Relaxed structures: HfZrO4

The crystal structure of HfZrO4 was changed from C2/m to Cmmm, I41/a or P21/c. The composition was held, and the atoms and the lattice relaxed within each structure's symmetry.

HfZrO4 (C2/m), relaxed in r2SCAN (VASP):
{"group": "C2/m", "cell": {"a": 11.315, "b": 3.997, "c": 7.996, "beta": 110.63}, "sites": [["Hf", "4i", 0.1256, 0, 0.9383], ["O", "4i", 0.0756, 0, 0.161], ["O", "4i", 0.0782, 0, 0.6658], ["O", "4i", 0.1728, 0.5, 0.4612], ["O", "4i", 0.1735, 0.5, 0.9617], ["Zr", "4i", 0.1243, 0, 0.4363]]}
